Relaxed structures: AlPOSe3

In AlPOSe3, a fraction x of the Se atoms was replaced by Te. Every composition used one cell of 6 atoms with 3 of these sites, and the atoms and the lattice relaxed.

AlPOSe3 (P1), relaxed in mBEEF (VASP):
6
Lattice="5.6024 0.0576 -0.1124 0.0641 6.1357 0.0122 2.6335 3.0945 4.3359" pbc="T T T"
Se 1.204 1.839 0.889
Se 4.427 4.72 1.27
P 5.69 3.184 2.183
O 6.793 3.742 3.114
Se 4.328 8.02 3.246
Al 8.138 3.252 4.155

AlPOTeSe2 (P1), relaxed in PBEsol (our DFT code):
6
Lattice="5.3177 0.2026 -0.0225 0.2248 6.0287 0.2066 2.656 3.2447 4.7375" pbc="T T T"
Te 1.45 1.85 0.923
Se 4.148 4.915 1.672
P 5.495 3.388 2.532
O 6.573 4.02 3.488
Se 4.435 7.939 3.796
Al 7.839 3.484 4.632

AlPOTeSe2 (P1), relaxed in mBEEF (VASP):
6
Lattice="5.6194 0.1646 -0.0872 0.1794 6.3575 0.2168 2.7189 3.4106 4.6407" pbc="T T T"
Te 1.335 1.914 0.946
Se 4.509 5.09 1.558
P 5.76 3.52 2.438
O 6.868 4.066 3.375
Se 4.526 8.551 3.71
Al 8.201 3.626 4.455

AlPOTe2Se (P1), relaxed in PBEsol (our DFT code):
6
Lattice="5.3028 0.1578 0.0211 0.1806 6.2003 0.0454 2.6673 3.1947 4.8269" pbc="T T T"
Te 1.497 1.882 0.904
Te 3.978 4.961 1.628
P 5.518 3.329 2.607
O 6.587 3.955 3.58
Se 4.389 8.063 3.709
Al 7.856 3.442 4.735

AlPOTe2Se (P1), relaxed in mBEEF (VASP):
6
Lattice="5.6544 0.0675 -0.0629 0.0737 6.6303 0.0287 2.7092 3.3562 4.6696" pbc="T T T"
Te 1.362 1.917 0.981
Te 4.326 5.069 1.362
P 5.802 3.462 2.457
O 6.908 4.02 3.396
Se 4.436 8.807 3.581
Al 8.229 3.541 4.479

AlPOTe3 (P1), relaxed in PBEsol (our DFT code):
6
Lattice="5.6816 0.0263 -0.1695 0.0299 6.1279 0.0067 2.6154 3.0713 4.7673" pbc="T T T"
Te 4.038 4.516 1.04
Te 1.46 1.685 1.158
P 5.843 3.31 2.406
O 6.926 3.957 3.363
Te 4.386 7.827 3.661
Al 8.084 3.244 4.519

AlPOTe3 (P1), relaxed in mBEEF (VASP):
6
Lattice="5.919 0.0018 -0.2063 0.0032 6.5898 0.0294 2.6794 3.3076 4.7034" pbc="T T T"
Te 1.321 1.845 1.087
Te 4.403 4.885 1.101
P 6.039 3.454 2.334
O 7.163 4.037 3.247
Te 4.496 8.624 3.669
Al 8.379 3.46 4.395
